Relaxed structures: ZrS3

The amount of Fe in ZrS3 was varied, by putting it in place of one S atom (site 1 of 3) in cells of 48, 32 and 16 atoms. In each cell the atoms and the lattice relaxed.

Fe substituting for S (site 1 of 3) in ZrS3 (P21/m), 2.78% Fe, spin-polarized, relaxed in r2SCAN+rVV10:
48
Lattice="-3.9698 0 -8.9286 10.282 0 0.0091 0 -10.9246 0" pbc="T T T"
S -2.281 -10.01 -7.419
S 2.821 -10.011 -7.409
S 5.936 -9.999 -7.373
S -2.281 -6.376 -7.419
S 2.821 -6.376 -7.409
S 5.936 -6.388 -7.373
S -2.257 -2.731 -7.402
S 0.74 -2.731 -7.358
S 2.808 -2.731 -7.408
S 5.956 -2.731 -7.401
S 0.753 -10.014 -7.343
S 0.753 -6.373 -7.343
Zr 1.818 -8.193 -5.815
Zr 6.991 -8.193 -5.802
Zr 1.806 -4.553 -5.818
Zr 6.977 -4.549 -5.841
Zr 1.806 -0.909 -5.818
Zr 6.977 -0.913 -5.841
S 4.389 -4.492 -4.989
S 4.389 -0.97 -4.989
S -0.752 -8.193 -4.877
S 4.415 -8.193 -4.95
S -0.752 -4.587 -4.881
S -0.752 -0.876 -4.881
S 1.817 -2.731 -3.952
S 6.96 -2.731 -3.963
S 6.973 -10.06 -3.921
S 1.84 -10.004 -3.933
S 1.84 -6.383 -3.933
S 6.973 -6.327 -3.921
Zr 4.377 -10.098 -3.134
Zr 4.377 -6.289 -3.134
Zr -0.754 -2.731 -3.057
Zr 4.382 -2.731 -3.07
Zr -0.717 -9.961 -2.94
Zr -0.717 -6.426 -2.94
Fe 6.454 -8.193 -2.719
S 0.536 -8.193 -1.575
S 4.552 -8.193 -1.482
S 3.37 -4.56 -1.474
S 5.435 -4.551 -1.52
S 0.308 -4.526 -1.477
S 0.308 -0.936 -1.477
S 3.37 -0.902 -1.474
S 5.435 -0.911 -1.52
S 8.306 -8.193 -1.447
S 8.525 -4.544 -1.425
S 8.525 -0.918 -1.425

Fe substituting for S (site 1 of 3) in ZrS3 (P21/m), 2.78% Fe, spin-polarized, relaxed in rVV10:
48
Lattice="-4.0435 0 -8.9962 10.3586 0 0.06 0 -11.0323 0" pbc="T T T"
S -2.306 -10.106 -7.498
S 2.839 -10.109 -7.461
S -2.306 -6.442 -7.498
S 2.839 -6.439 -7.461
S -2.281 -2.758 -7.48
S 2.824 -2.758 -7.46
S 0.74 -10.112 -7.397
S 5.958 -10.095 -7.393
S 5.958 -6.453 -7.393
S 0.74 -6.436 -7.397
S 0.726 -2.758 -7.404
S 5.977 -2.758 -7.421
Zr 1.816 -8.274 -5.851
Zr 1.806 -4.599 -5.854
Zr 7.015 -4.595 -5.852
Zr 1.806 -0.917 -5.854
Zr 7.015 -0.921 -5.852
Zr 7.026 -8.274 -5.807
S 4.424 -8.274 -4.955
S 4.404 -4.538 -4.99
S 4.404 -0.978 -4.99
S -0.779 -8.274 -4.906
S -0.779 -4.632 -4.911
S -0.779 -0.884 -4.911
S 1.806 -2.758 -3.967
S 6.989 -2.758 -3.951
S 7.003 -10.156 -3.901
S 1.833 -10.101 -3.944
S 1.833 -6.447 -3.944
S 7.003 -6.392 -3.901
Zr 4.39 -10.196 -3.114
Zr 4.39 -6.352 -3.114
Zr -0.791 -2.758 -3.069
Zr 4.384 -2.758 -3.05
Zr -0.754 -10.057 -2.946
Zr -0.754 -6.491 -2.946
Fe 6.473 -8.274 -2.698
S 0.494 -8.274 -1.559
S 0.288 -4.569 -1.479
S 5.455 -4.589 -1.486
S 0.288 -0.947 -1.479
S 5.455 -0.927 -1.486
S 4.577 -8.274 -1.444
S 8.293 -8.274 -1.398
S 3.359 -4.61 -1.437
S 8.551 -4.591 -1.363
S 3.359 -0.906 -1.437
S 8.551 -0.925 -1.363

Fe substituting for S (site 1 of 3) in ZrS3 (P21/m), 4.17% Fe, spin-polarized, relaxed in r2SCAN+rVV10:
32
Lattice="5.1314 7.2872 0.0054 5.1314 -7.2872 0.0054 -3.9617 0 -8.9378" pbc="T T T"
S 0.747 -2.75 -7.369
S 2.812 -2.735 -7.412
S -2.32 0.913 -7.418
S 0.756 0.915 -7.357
S 2.826 0.92 -7.397
S 5.878 0.928 -7.363
S 2.826 4.545 -7.397
S 0.756 4.551 -7.357
Zr 1.811 -4.555 -5.801
Zr 1.794 -0.907 -5.842
Zr 6.925 -0.915 -5.837
Zr 1.806 2.733 -5.801
S 4.358 -4.555 -4.876
S 4.356 -1.017 -4.933
S -0.775 -0.805 -4.939
S 4.388 2.733 -4.92
S 1.804 -2.685 -3.919
S 1.811 0.912 -3.933
S 6.936 0.863 -3.914
S 1.811 4.554 -3.933
Zr 4.34 0.802 -3.117
Zr 4.34 4.664 -3.117
Zr 4.389 -6.305 -2.934
Zr 4.389 -2.804 -2.934
Fe 6.386 2.733 -2.729
S 5.649 -4.555 -1.566
S 3.111 -4.555 -1.458
S 0.286 -0.933 -1.479
S 5.417 -0.889 -1.473
S 4.494 2.733 -1.476
S 3.355 -0.906 -1.415
S 8.486 -0.915 -1.41

Fe substituting for S (site 1 of 3) in ZrS3 (P21/m), 4.17% Fe, spin-polarized, relaxed in rVV10:
32
Lattice="5.169 7.3597 0.0251 5.169 -7.3597 0.0251 -4.025 0 -8.9908" pbc="T T T"
S 2.83 -2.763 -7.463
S -2.339 0.923 -7.488
S 0.735 -2.779 -7.408
S 0.746 0.928 -7.404
S 2.847 0.931 -7.445
S 5.904 0.939 -7.383
S 0.746 4.592 -7.404
S 2.847 4.588 -7.445
Zr 1.797 -0.914 -5.877
Zr 6.967 -0.926 -5.852
Zr 1.817 -4.6 -5.83
Zr 1.809 2.76 -5.828
S -0.794 -0.812 -4.961
S 4.377 -4.6 -4.877
S 4.375 -1.028 -4.936
S 4.41 2.76 -4.918
S 1.804 -2.712 -3.924
S 1.81 0.92 -3.941
S 6.973 0.872 -3.899
S 1.81 4.6 -3.941
Zr 4.351 0.801 -3.1
Zr 4.351 4.719 -3.1
Zr 4.397 -6.359 -2.904
Zr 4.397 -2.841 -2.904
Fe 6.39 2.76 -2.734
S 3.037 -4.6 -1.459
S 5.665 -4.6 -1.526
S 0.277 -0.937 -1.471
S 3.353 -0.917 -1.369
S 5.446 -0.903 -1.446
S 4.519 2.76 -1.446
S 8.522 -0.923 -1.344

Fe substituting for S (site 1 of 3) in ZrS3 (P21/m), 8.33% Fe, spin-polarized, relaxed in r2SCAN+rVV10:
16
Lattice="-5.1132 3.6618 0.0178 5.1132 3.6618 -0.0178 1.211 3.6618 -8.9152" pbc="T T T"
S 2.734 4.576 -7.387
S 2.734 8.241 -7.387
S 0.67 4.599 -7.3
S 0.67 8.217 -7.3
Zr -3.383 6.408 -5.807
Zr 1.746 6.408 -5.758
S 4.282 6.408 -4.938
S -0.793 6.408 -4.809
S 1.77 4.519 -3.87
S -3.343 4.635 -3.852
Zr -0.79 4.46 -2.953
Zr 4.323 4.695 -2.971
Fe 1.239 6.408 -2.683
S 0.478 2.746 -1.551
S -2.032 2.746 -1.391
S -0.619 6.408 -1.365

Fe substituting for S (site 1 of 3) in ZrS3 (P21/m), 8.33% Fe, spin-polarized, relaxed in rVV10:
16
Lattice="-5.1432 3.6978 -0.0054 5.1432 3.6978 0.0054 1.1777 3.6978 -8.9324" pbc="T T T"
S 2.746 4.621 -7.429
S 2.746 8.321 -7.429
S 0.651 4.645 -7.335
S 0.651 8.297 -7.335
Zr -3.417 6.471 -5.855
Zr 1.741 6.471 -5.779
S 4.292 6.471 -4.93
S -0.818 6.471 -4.824
S 1.764 4.569 -3.863
S -3.379 4.676 -3.869
Zr -0.813 4.499 -2.943
Zr 4.33 4.746 -2.938
Fe 1.219 6.471 -2.672
S 0.461 2.773 -1.528
S -2.113 2.773 -1.384
S -0.641 6.471 -1.345
